Relaxed structures: WSe2

Biaxial strain was applied to WSe2 in the (0001) plane. Positive strain is tensile. The atoms and the rest of the lattice relaxed, so that the only stress is the imposed one.

WSe2 (P63/mmc), -1.6% biaxial strain in the (0001) plane, relaxed in PBE+D3(BJ) (VASP):
{"group": "P6_3/mmc", "cell": {"a": 3.228, "c": 12.871}, "sites": [["Se", "4f", "1/3", "2/3", 0.6174], ["W", "2c", "1/3", "2/3", 0.25]]}

WSe2 (P63/mmc), -1.6% biaxial strain in the (0001) plane, relaxed in LDA (GPAW):
{"group": "P6_3/mmc", "cell": {"a": 3.195, "c": 12.888}, "sites": [["Se", "4f", "1/3", "2/3", 0.6192], ["W", "2c", "1/3", "2/3", 0.25]]}

WSe2 (P63/mmc), -0.8% biaxial strain in the (0001) plane, relaxed in PBE+D3(BJ) (VASP):
{"group": "P6_3/mmc", "cell": {"a": 3.254, "c": 12.831}, "sites": [["Se", "4f", "1/3", "2/3", 0.6178], ["W", "2c", "1/3", "2/3", 0.25]]}

WSe2 (P63/mmc), -0.8% biaxial strain in the (0001) plane, relaxed in LDA (GPAW):
{"group": "P6_3/mmc", "cell": {"a": 3.221, "c": 12.84}, "sites": [["Se", "4f", "1/3", "2/3", 0.6195], ["W", "2c", "1/3", "2/3", 0.25]]}

WSe2 (P63/mmc), +0.8% biaxial strain in the (0001) plane, relaxed in PBE+D3(BJ) (VASP):
{"group": "P6_3/mmc", "cell": {"a": 3.307, "c": 12.751}, "sites": [["Se", "4f", "1/3", "2/3", 0.6185], ["W", "2c", "1/3", "2/3", 0.25]]}

WSe2 (P63/mmc), +0.8% biaxial strain in the (0001) plane, relaxed in LDA (GPAW):
{"group": "P6_3/mmc", "cell": {"a": 3.273, "c": 12.744}, "sites": [["Se", "4f", "1/3", "2/3", 0.6201], ["W", "2c", "1/3", "2/3", 0.25]]}

WSe2 (P63/mmc), +1.6% biaxial strain in the (0001) plane, relaxed in PBE+D3(BJ) (VASP):
{"group": "P6_3/mmc", "cell": {"a": 3.333, "c": 12.713}, "sites": [["Se", "4f", "1/3", "2/3", 0.6189], ["W", "2c", "1/3", "2/3", 0.25]]}

WSe2 (P63/mmc), +1.6% biaxial strain in the (0001) plane, relaxed in LDA (GPAW):
{"group": "P6_3/mmc", "cell": {"a": 3.299, "c": 12.694}, "sites": [["Se", "4f", "1/3", "2/3", 0.6203], ["W", "2c", "1/3", "2/3", 0.25]]}

WSe2 (P63/mmc), +1.6% biaxial strain in the (0001) plane, other dimensions held, relaxed in PBE+D3(BJ) (VASP):
{"group": "P6_3/mmc", "cell": {"a": 3.333, "c": 12.789}, "sites": [["Se", "4f", "1/3", "2/3", 0.6196], ["W", "2c", "1/3", "2/3", 0.25]]}

WSe2 (P63/mmc), +1.6% biaxial strain in the (0001) plane, other dimensions held, relaxed in LDA (GPAW):
{"group": "P6_3/mmc", "cell": {"a": 3.299, "c": 12.791}, "sites": [["Se", "4f", "1/3", "2/3", 0.6213], ["W", "2c", "1/3", "2/3", 0.25]]}
